Tetragonal CdMnGe from first principles

This crystal was modelled from MgMnSi (P4/nmm) by replacing Mg by Cd, then replacing Si by Ge.

How was it computed?
The geometry is from r2SCAN (500 eV cutoff) under symmetry constraints. Values from the hybrid HSE06 and PBEsol follow a separate relaxation.

Computing times, on virtual CPUs of a shared AMD EPYC server
Method | k-points | One run
r2SCAN | 8×8×3 | 56 s on 2 CPUs
PBEsol | 8×8×3 | 65 s on 1 CPU
r2SCAN+rVV10 | 8×8×3 | 40 s on 2 CPUs
HSE06 | 8×8×3 | 72 s on 16 CPUs
HSEsol | 8×8×3 | 46 s on 16 CPUs
PBEsol+DMFT (w2dynamics) | 10×10×6 | not given
One run is the wall time to compute the 12-atom cell from scratch, at fixed geometry with those k-points, plus any analysis of its bands, orbitals and charges, which differs between methods. DMFT's k-points and times are for primitive cells, which can have fewer atoms, and one run covers its bands and all the iterations of its loop.

r2SCAN tends to overstate a metal's moments. The formation energy's elemental references include antiferromagnetic fcc Mn. HSE06 tends to make a metal's bands too wide and its moments too large, so a GGA is often nearer to measurement. The density of states is a broadened average over interpolated bands, and can be 20% or more from the value at the Fermi level itself. Bulk CdMnGe was computed with one antiparallel order, which can lower its symmetry. At its relaxed geometry under PBEsol, the parallel order ends about 35 meV per magnetic atom higher, and no other order was tried. That test may not hold for r2SCAN, which finds much larger moments.

What does the calculation predict?
Formation energy (eV/atom): r2SCAN gives −0.028, HSE06 gives −0.019, PBEsol gives 0.019
Volume per atom (Å³): r2SCAN gives 18.35, HSE06 gives 19.56, PBEsol gives 16.15
Density of states within 0.4 eV of E_F (states/eV per atom): r2SCAN gives 0.51, HSE06 gives 0.24, PBEsol gives 0.50

It has no band gap in r2SCAN, and the states at the Fermi level are mainly Mn d and Ge p. It has none in HSE06 or HSEsol either. Dynamical mean-field theory (PBEsol+DMFT in w2dynamics; U = 6 eV and J = 0.76 eV on Mn d) describes the paramagnet at 600 K. Such results depend on U and J. The paramagnet is a bad metal, in which d electrons of Mn scatter too strongly to form quasiparticles, so it has no mass enhancement. It has unscreened d moments of up to 3.1 μB.

What is known of its stability?
At 0 K, PBEsol finds no imaginary vibration at the zone centre.

Where are the atoms?
The crystal is tetragonal (P4/nmm). Its 12-atom cell in extended XYZ format, in Å:
12
Lattice="0 4.1542 0 0 0 4.1542 12.7608 0 0" pbc="T T T"
Cd 2.104 2.077 0
Cd 4.277 0 2.077
Cd 8.484 2.077 0
Cd 10.657 0 2.077
Ge 4.814 2.077 0
Ge 1.566 0 2.077
Ge 11.195 2.077 0
Ge 7.946 0 2.077
Mn 0 0 0
Mn 0 2.077 2.077
Mn 6.38 0 0
Mn 6.38 2.077 2.077